Crystal record: Ta2Mo2S7Te (Cm)

The starting structure is that of MoS2 (P6_3/mmc), with 1/2 of the Mo replaced by Ta and 1/8 of the S replaced by Te in one ordered arrangement.

How was it computed?
Structure relaxed by PBE+D3(BJ) in the program VASP.

Computing times, on virtual CPUs of a shared server
Method | k-points | One run
PBE+D3(BJ) (VASP) | 10×6×10 | 4.2 min on 8 CPUs
r2SCAN+rVV10 (VASP) | 10×6×10 | 10 min on 16 CPUs
One run is the wall time to compute the 12-atom cell from scratch, at fixed geometry with those k-points, plus any analysis of its bands, orbitals and charges, which differs between methods.

The density of states is a broadened average over interpolated bands, and can be 20% or more from the value at the Fermi level itself. The orbitals' densities at the program's own Fermi level add up to more than the PBE+D3(BJ) density of states. Two such values in three are over 10% too low, and some by half. The formation energy's elemental references include the S8 molecule.

What does the calculation predict?
Property | PBE+D3(BJ)
Formation energy (eV/atom) | −0.972
Density of states within 0.4 eV of E_F (states/eV per atom) | 0.42

Where are the atoms?
data_Ta2Mo2S7Te
_symmetry_space_group_name_H-M 'Cm'
_symmetry_Int_Tables_number 8
_cell_length_a 25.295
_cell_length_b 3.217
_cell_length_c 5.679
_cell_angle_alpha 90
_cell_angle_beta 102.32
_cell_angle_gamma 90
loop_
_atom_site_label
_atom_site_fract_x
_atom_site_fract_y
_atom_site_fract_z
S1 0.1936 0 0.8546
S2 0.3094 0 0.6412
S3 0.4336 0 0.7612
S4 0.695 0 0.3659
S5 0.8083 0 0.1493
S6 0.5689 0 0.2392
S7 0.9351 0 0.2679
Mo1 0.131 0 0.4593
Mo2 0.8717 0 0.5357
Te1 0.0484 0 0.7098
Ta1 0.3715 0 0.0399
Ta2 0.6335 0 0.9759